Monoclinic La2Co2PbGe3Si2 from first principles

This crystal was modelled from LaPdGe2Si (I4mm) by replacing Pd by Co, then replacing 25% of the Ge by Pb in an ordered pattern, then rearranging the Pb and Ge atoms into a pattern of space group Cm.

Method
We optimised the atoms and lattice with plane-wave r2SCAN in our DFT code, keeping the symmetry. We then ran the hybrid HSE06 (our DFT code) on the result.

Computing times, on virtual CPUs of a shared AMD EPYC server
Method | k-points | One run
r2SCAN (our DFT code) | 6×4×4 | 2.8 min on 4 CPUs
r2SCAN (VASP) | 6×4×4 | not given
r2SCAN (our DFT code, second run) | 6×4×4 | 3.1 min on 2 CPUs
HSE06 (our DFT code) | 6×4×4 | 3.8 min on 12 CPUs
One run is the wall time to compute the 20-atom cell from scratch, at fixed geometry with those k-points, plus any analysis of its bands, orbitals and charges, which differs between methods.

The properties listed below are for a state with no moment on Co. HSE06 tends to make a metal's bands too wide and its moments too large, so a GGA is often nearer to measurement. The density of states is a broadened average over interpolated bands, and can be 20% or more from the value at the Fermi level itself. The k-mesh alone can make changes of about 3% in the density of states, so its trend here is hardly resolved.

Structure
data_La2Co2PbGe3Si2
_symmetry_space_group_name_H-M 'Cm'
_symmetry_Int_Tables_number 8
_cell_length_a 11.701
_cell_length_b 12.441
_cell_length_c 6.235
_cell_angle_alpha 90
_cell_angle_beta 122.15
_cell_angle_gamma 90
loop_
_atom_site_label
_atom_site_fract_x
_atom_site_fract_y
_atom_site_fract_z
Si1 0.1675 0 0.9299
Si2 0.6821 0 0.952
Si3 0.1767 0.2476 0.4286
Pb1 0.4941 0.1274 0.4968
Ge1 0.4996 0.3791 0.5203
Ge2 0.0006 0.3731 0.0026
Ge3 0.0017 0.1237 0.0227
Co1 0.3974 0.2604 0.6735
Co2 0.3884 0 0.1088
Co3 0.9039 0 0.1713
La1 0.2389 0.2503 0.9937
La2 0.7475 0 0.5047
La3 0.2334 0 0.5057

Properties
Property | Method and value
Formation energy (eV/atom) | r2SCAN gives −0.473
Volume per atom (Å³) | r2SCAN gives 19.21
Density of states within 0.4 eV of E_F (states/eV per atom) | r2SCAN gives 0.36, HSE06 gives 0.28

It has no band gap in r2SCAN. It has none in HSE06 either.

Stability
At 0 K, the machine-learned potential MACE-MPA-0 finds no imaginary vibration in a supercell of 40 atoms. In r2SCAN another ordering, of space group Ima2, lies 4 meV/atom lower.